Relaxed structures: GeSi2O6

In GeSi2O6, every Ge atom was replaced by Ti, Sn or Hf. Each began in the structure of GeSi2O6, and the atoms and the lattice relaxed within its symmetry.

SnSi2O6 (C222), held on the lattice of GeSi2O6, relaxed in LDA (VASP):
{"group": "C222", "cell": {"a": 5.111, "b": 8.985, "c": 5.646}, "sites": [["O", "4g", 0, 0.2558, 0], ["O", "8l", 0.2371, 0.1023, 0.6767], ["Si", "4k", 0.25, 0.25, 0.8349], ["Sn", "2c", 0, 0.5, 0.5]]}
